Relaxed structures: Fe3GaAl2

In Fe3GaAl2, every Ga atom was replaced by Ge, In or Sn. Each began in the structure of Fe3GaAl2, and the atoms and the lattice relaxed within its symmetry.

Fe3GaAl2 (P4/mmm), spin-polarized, relaxed in LDA (VASP):
{"group": "P4/mmm", "cell": {"a": 2.827, "c": 8.445}, "sites": [["Al", "2h", 0.5, 0.5, 0.1657], ["Fe", "1a", 0, 0, 0], ["Fe", "2g", 0, 0, 0.3353], ["Ga", "1d", 0.5, 0.5, 0.5]]}

Fe3GaAl2 (P4/mmm), spin-polarized, relaxed in HSE03 (our DFT code) (doubtful):
{"group": "P4/mmm", "cell": {"a": 3.156, "c": 8.233}, "sites": [["Al", "2h", 0.5, 0.5, 0.1668], ["Fe", "1a", 0, 0, 0], ["Fe", "2g", 0, 0, 0.3311], ["Ga", "1d", 0.5, 0.5, 0.5]]}

Fe3GaAl2 (P4/mmm), spin-polarized, relaxed in vdW-DF-cx (SIESTA):
{"group": "P4/mmm", "cell": {"a": 2.87, "c": 8.588}, "sites": [["Al", "2h", 0.5, 0.5, 0.1645], ["Fe", "1a", 0, 0, 0], ["Fe", "2g", 0, 0, 0.3341], ["Ga", "1d", 0.5, 0.5, 0.5]]}

Fe3GeAl2 (P4/mmm), spin-polarized, relaxed in LDA (VASP):
{"group": "P4/mmm", "cell": {"a": 2.826, "c": 8.401}, "sites": [["Al", "2h", 0.5, 0.5, 0.1656], ["Fe", "1a", 0, 0, 0], ["Fe", "2g", 0, 0, 0.3404], ["Ge", "1d", 0.5, 0.5, 0.5]]}

Fe3GeAl2 (P4/mmm), spin-polarized, relaxed in r2SCAN (our DFT code) (doubtful):
{"group": "P4/mmm", "cell": {"a": 3.09, "c": 7.989}, "sites": [["Al", "2h", 0.5, 0.5, 0.1665], ["Fe", "1a", 0, 0, 0], ["Fe", "2g", 0, 0, 0.3405], ["Ge", "1d", 0.5, 0.5, 0.5]]}

Fe3InAl2 (P4/mmm), spin-polarized, relaxed in LDA (VASP) (doubtful):
{"group": "P4/mmm", "cell": {"a": 2.891, "c": 8.808}, "sites": [["Al", "2h", 0.5, 0.5, 0.1552], ["Fe", "1a", 0, 0, 0], ["Fe", "2g", 0, 0, 0.3091], ["In", "1d", 0.5, 0.5, 0.5]]}

Fe3InAl2 (P4/mmm), spin-polarized, relaxed in r2SCAN (our DFT code) (doubtful):
{"group": "P4/mmm", "cell": {"a": 2.86, "c": 10.054}, "sites": [["Al", "2h", 0.5, 0.5, 0.1325], ["Fe", "1a", 0, 0, 0], ["Fe", "2g", 0, 0, 0.2985], ["In", "1d", 0.5, 0.5, 0.5]]}

Fe3SnAl2 (P4/mmm), spin-polarized, relaxed in LDA (VASP):
{"group": "P4/mmm", "cell": {"a": 2.917, "c": 8.612}, "sites": [["Al", "2h", 0.5, 0.5, 0.1578], ["Fe", "1a", 0, 0, 0], ["Fe", "2g", 0, 0, 0.319], ["Sn", "1d", 0.5, 0.5, 0.5]]}

Fe3SnAl2 (P4/mmm), spin-polarized, relaxed in r2SCAN (our DFT code) (doubtful):
{"group": "P4/mmm", "cell": {"a": 3.155, "c": 8.466}, "sites": [["Al", "2h", 0.5, 0.5, 0.1564], ["Fe", "1a", 0, 0, 0], ["Fe", "2g", 0, 0, 0.3008], ["Sn", "1d", 0.5, 0.5, 0.5]]}

Fe3SnAl2 (P4/mmm), spin-polarized, relaxed in HSE03 (our DFT code) (doubtful):
{"group": "P4/mmm", "cell": {"a": 3.178, "c": 9.207}, "sites": [["Al", "2h", 0.5, 0.5, 0.1522], ["Fe", "1a", 0, 0, 0], ["Fe", "2g", 0, 0, 0.2844], ["Sn", "1d", 0.5, 0.5, 0.5]]}

Fe3SnAl2 (P4/mmm), spin-polarized, relaxed in HSE06 (our DFT code) (doubtful):
{"group": "P4/mmm", "cell": {"a": 3.176, "c": 9.198}, "sites": [["Al", "2h", 0.5, 0.5, 0.1524], ["Fe", "1a", 0, 0, 0], ["Fe", "2g", 0, 0, 0.2846], ["Sn", "1d", 0.5, 0.5, 0.5]]}

Fe3SnAl2 (P4/mmm), held on the lattice of Fe3GaAl2, spin-polarized, relaxed in PBEsol (our DFT code):
{"group": "P4/mmm", "cell": {"a": 2.851, "c": 8.525}, "sites": [["Al", "2h", 0.5, 0.5, 0.1578], ["Fe", "1a", 0, 0, 0], ["Fe", "2g", 0, 0, 0.3181], ["Sn", "1d", 0.5, 0.5, 0.5]]}

Fe3SnAl2 (P4/mmm), held on the lattice of Fe3GaAl2, spin-polarized, relaxed in LDA (VASP):
{"group": "P4/mmm", "cell": {"a": 2.827, "c": 8.444}, "sites": [["Al", "2h", 0.5, 0.5, 0.1574], ["Fe", "1a", 0, 0, 0], ["Fe", "2g", 0, 0, 0.3179], ["Sn", "1d", 0.5, 0.5, 0.5]]}

Fe3SnAl2 (P4/mmm), held on the lattice of Fe3GaAl2, spin-polarized, relaxed in r2SCAN (our DFT code) (doubtful):
{"group": "P4/mmm", "cell": {"a": 3.001, "c": 8.144}, "sites": [["Al", "2h", 0.5, 0.5, 0.1579], ["Fe", "1a", 0, 0, 0], ["Fe", "2g", 0, 0, 0.3095], ["Sn", "1d", 0.5, 0.5, 0.5]]}
